Relaxed structures: ScGaAl2N4

A uniaxial stress strained ScGaAl2N4 along [001]. Positive strain is tensile. The atoms and the rest of the lattice relaxed, so that the only stress is the imposed one.

ScGaAl2N4 (P4mm), -1% uniaxial strain along [001], relaxed in PBEsol (Quantum ESPRESSO):
{"group": "P4mm", "cell": {"a": 3.01, "c": 8.273}, "sites": [["Al", "1a", 0, 0, 0.003], ["Al", "1b", 0.5, 0.5, 0.242], ["Ga", "1b", 0.5, 0.5, 0.7591], ["N", "1a", 0, 0, 0.2374], ["N", "1a", 0, 0, 0.7645], ["N", "1b", 0.5, 0.5, 0.0043], ["N", "1b", 0.5, 0.5, 0.4914], ["Sc", "1a", 0, 0, 0.4984]]}

ScGaAl2N4 (P4mm), +1% uniaxial strain along [001], relaxed in PBEsol (Quantum ESPRESSO):
{"group": "P4mm", "cell": {"a": 2.992, "c": 8.44}, "sites": [["Al", "1a", 0, 0, 0.0039], ["Al", "1b", 0.5, 0.5, 0.2414], ["Ga", "1b", 0.5, 0.5, 0.7615], ["N", "1a", 0, 0, 0.2367], ["N", "1a", 0, 0, 0.7647], ["N", "1b", 0.5, 0.5, 0.0045], ["N", "1b", 0.5, 0.5, 0.4896], ["Sc", "1a", 0, 0, 0.4977]]}

ScGaAl2N4 (P4mm), +2% uniaxial strain along [001], relaxed in PBEsol (Quantum ESPRESSO):
{"group": "P4mm", "cell": {"a": 2.985, "c": 8.524}, "sites": [["Al", "1a", 0, 0, 0.0045], ["Al", "1b", 0.5, 0.5, 0.2412], ["Ga", "1b", 0.5, 0.5, 0.7628], ["N", "1a", 0, 0, 0.2363], ["N", "1a", 0, 0, 0.7648], ["N", "1b", 0.5, 0.5, 0.0046], ["N", "1b", 0.5, 0.5, 0.4884], ["Sc", "1a", 0, 0, 0.4974]]}

ScGaAl2N4 (P4mm), +2% uniaxial strain along [001], other dimensions held, relaxed in PBEsol (Quantum ESPRESSO):
{"group": "P4mm", "cell": {"a": 3.001, "c": 8.524}, "sites": [["Al", "1a", 0, 0, 0.0044], ["Al", "1b", 0.5, 0.5, 0.2411], ["Ga", "1b", 0.5, 0.5, 0.7629], ["N", "1a", 0, 0, 0.2362], ["N", "1a", 0, 0, 0.765], ["N", "1b", 0.5, 0.5, 0.0046], ["N", "1b", 0.5, 0.5, 0.4885], ["Sc", "1a", 0, 0, 0.4972]]}
